Relaxed structures: MoTe2

The amount of Fe in MoTe2 was varied, by putting it in place of one Mo atom in cells of 36, 21 and 12 atoms. In each cell the atoms and the lattice relaxed.

Fe substituting for Mo in MoTe2 (R3m), 8.33% Fe, spin-polarized, relaxed in rev-vdW-DF2 (VASP):
36
Lattice="-1.7764 7.1542 7.0094 7.0839 2.0387 -7.0094 -8.8633 -1.0113 -7.0148" pbc="T T T"
Te -1.783 3.06 -8.826
Te 1.751 3.065 -8.831
Mo -0.012 2.04 -7.005
Mo 3.489 2.026 -7.011
Mo -7.041 2.126 -7.008
Mo -3.576 2.065 -7.005
Fe 6.988 2.094 -7.007
Mo -5.362 5.034 -7.008
Mo -1.691 5.078 -7.002
Mo 1.769 5.107 -7.005
Te -7.164 -0.034 -5.332
Te 5.324 3.055 -5.266
Te -3.553 6.222 -5.332
Te -3.54 0.015 -5.184
Te -1.783 3.058 -5.184
Te 1.759 3.061 -5.189
Te 0.016 6.119 -5.165
Te -5.306 3.063 -5.139
Te 3.564 4.071 -1.868
Te -1.76 1.016 -1.752
Te -7.071 4.082 -1.832
Te -3.555 4.105 -1.821
Te 0.008 4.087 -1.813
Te 1.772 7.143 -1.813
Te -5.318 7.168 -1.817
Te -1.773 7.152 -1.809
Te 1.706 0.976 -1.673
Te 5.315 7.228 -1.673
Mo -1.786 3.119 -0.002
Mo -7.019 6.08 0.007
Mo -3.549 6.145 0.005
Mo 0.001 6.128 0.002
Te -3.548 4.101 1.821
Te -0.001 4.09 1.817
Te 1.765 7.149 1.817
Te -1.771 7.151 1.813

Fe substituting for Mo in MoTe2 (R3m), 14.3% Fe, spin-polarized, relaxed in rev-vdW-DF2 (VASP):
{"group": "R3", "cell": {"a": 9.371, "c": 21.032}, "sites": [["Fe", "3a", 0, 0, 0.0002], ["Mo", "9b", 0.0284, 0.8082, 0.6669], ["Mo", "9b", 0.1561, 0.4473, 0.0004], ["Te", "3a", 0, 0, 0.5766], ["Te", "3a", 0, 0, 0.7575], ["Te", "9b", 0.0469, 0.8093, 0.2444], ["Te", "9b", 0.0482, 0.8093, 0.4227], ["Te", "9b", 0.1448, 0.4308, 0.5882], ["Te", "9b", 0.1454, 0.4309, 0.7454]]}

Fe substituting for Mo in MoTe2 (R3m), 25% Fe, spin-polarized, relaxed in rev-vdW-DF2 (VASP):
{"group": "R3m", "cell": {"a": 7.118, "c": 20.676}, "sites": [["Fe", "3a", 0, 0, 0.9998], ["Mo", "9b", 0.0088, 0.5044, 0.9996], ["Te", "3a", 0, 0, 0.2437], ["Te", "3a", 0, 0, 0.4227], ["Te", "9b", 0.1703, 0.3406, 0.7504], ["Te", "9b", 0.1712, 0.3425, 0.5825]]}
